Relaxed structures: HfZrTiS6

Sheets with different numbers of layers were taken from layered HfZrTiS6, stacked as in the bulk. Each sheet stands free in vacuum, and its atoms and in-plane lattice relaxed.

HfZrTiS6 (Cm), relaxed in HSE06+D3 (VASP):
{"group": "Cm", "cell": {"a": 13.416, "b": 3.561, "c": 8.581, "beta": 106.75}, "sites": [["Hf", "2a", 0.4994, 0.5, 0.9936], ["S", "2a", 0.027, 0, 0.2997], ["S", "2a", 0.1371, 0.5, 0.0291], ["S", "2a", 0.2054, 0.5, 0.6456], ["S", "2a", 0.3066, 0, 0.3764], ["S", "2a", 0.3618, 0, 0.9588], ["S", "2a", 0.4621, 0.5, 0.6901], ["Ti", "2a", 0.3336, 0, 0.6675], ["Zr", "2a", 0.1669, 0.5, 0.3392]]}

HfZrTiS6 (Cm), relaxed in rVV10 (our DFT code):
{"group": "Cm", "cell": {"a": 13.185, "b": 3.614, "c": 8.535, "beta": 104.67}, "sites": [["Hf", "2a", 0.4993, 0.5, 0.9936], ["S", "2a", 0.0242, 0, 0.3036], ["S", "2a", 0.1403, 0.5, 0.0259], ["S", "2a", 0.2017, 0.5, 0.6481], ["S", "2a", 0.3097, 0, 0.3723], ["S", "2a", 0.3584, 0, 0.9624], ["S", "2a", 0.4657, 0.5, 0.6872], ["Ti", "2a", 0.3336, 0, 0.6672], ["Zr", "2a", 0.1672, 0.5, 0.3397]]}

A sheet of HfZrTiS6 (Cm), 1 layer, relaxed in HSE06+D3 (VASP):
9
Lattice="9.4275 0.0015 0 -0.6754 3.5027 0 0 0 15.9622" pbc="T T F"
S 0.669 1.945 6.513
S 4.137 0.798 6.568
S 6.64 3.097 6.582
Hf 8.71 3.496 7.943
Ti 6.068 1.17 7.98
Zr 2.73 2.343 8.014
S 1.979 0.382 9.449
S 8.005 1.544 9.38
S 4.822 2.746 9.381

A sheet of HfZrTiS6 (Cm), 1 layer, relaxed in rVV10 (our DFT code):
9
Lattice="9.5478 0 0 -0.6846 3.5502 0 0 0 15.9622" pbc="T T F"
S 0.68 1.972 6.495
S 4.183 0.807 6.551
S 6.727 3.138 6.562
Hf 8.821 3.542 7.942
Ti 6.143 1.184 7.978
Zr 2.768 2.375 8.018
S 8.108 1.564 9.399
S 4.878 2.782 9.399
S 2.008 0.387 9.466

A sheet of HfZrTiS6 (Cm), 1 layer, relaxed in r2SCAN+D3(BJ) (our DFT code):
9
Lattice="9.4665 0.0006 0 -0.6786 3.5189 0 0 0 15.9622" pbc="T T F"
S 0.67 1.954 6.513
S 4.15 0.8 6.566
S 6.672 3.111 6.581
Hf 8.746 3.511 7.945
Ti 6.092 1.175 7.98
Zr 2.742 2.354 8.013
S 1.989 0.384 9.448
S 8.041 1.55 9.383
S 4.837 2.758 9.382

A sheet of HfZrTiS6 (Cm), 2 layers, relaxed in HSE06+D3 (VASP):
18
Lattice="9.4223 0.0018 0 -0.6749 3.5002 0 0 0 21.7715" pbc="T T F"
S 0.665 1.943 6.399
S 4.138 0.798 6.457
S 6.632 3.094 6.478
Hf 8.703 3.493 7.832
Ti 6.063 1.169 7.881
Zr 2.726 2.341 7.898
S 1.978 0.381 9.331
S 8.002 1.543 9.271
S 4.813 2.743 9.274
S 6.736 3.114 12.44
S 3.961 0.764 12.497
S 0.775 1.965 12.488
Zr 0.047 0.009 13.936
Hf 6.025 1.162 13.868
Ti 2.707 2.337 13.889
S 2.143 0.413 15.295
S 4.64 2.71 15.3
S 8.046 1.552 15.373

A sheet of HfZrTiS6 (Cm), 2 layers, relaxed in rVV10 (our DFT code):
18
Lattice="9.5444 0 0 -0.6843 3.5489 0 0 0 21.7715" pbc="T T F"
S 4.195 0.809 6.539
S 0.677 1.971 6.479
S 6.722 3.137 6.567
Hf 8.821 3.541 7.929
Ti 6.149 1.186 7.996
Zr 2.772 2.375 7.992
S 2.014 0.388 9.445
S 8.117 1.565 9.398
S 4.867 2.779 9.404
S 6.82 3.156 12.325
S 4.016 0.774 12.366
S 0.768 1.989 12.363
Zr 0.046 0.009 13.842
Hf 6.096 1.176 13.775
Ti 2.73 2.367 13.77
S 2.163 0.417 15.204
S 4.692 2.745 15.218
S 8.151 1.572 15.294

A sheet of HfZrTiS6 (Cm), 2 layers, relaxed in r2SCAN+D3(BJ) (our DFT code):
18
Lattice="9.4577 0.0006 0 -0.6779 3.5156 0 0 0 21.7715" pbc="T T F"
S 0.668 1.952 6.493
S 4.157 0.802 6.551
S 6.662 3.108 6.578
Hf 8.74 3.509 7.928
Ti 6.092 1.175 7.988
Zr 2.743 2.352 7.988
S 1.992 0.384 9.424
S 8.042 1.551 9.375
S 4.826 2.754 9.379
S 6.754 3.126 12.347
S 3.981 0.768 12.392
S 0.766 1.971 12.384
Zr 0.044 0.009 13.84
Hf 6.043 1.165 13.78
Ti 2.711 2.346 13.781
S 2.145 0.414 15.193
S 4.652 2.72 15.207
S 8.076 1.557 15.279
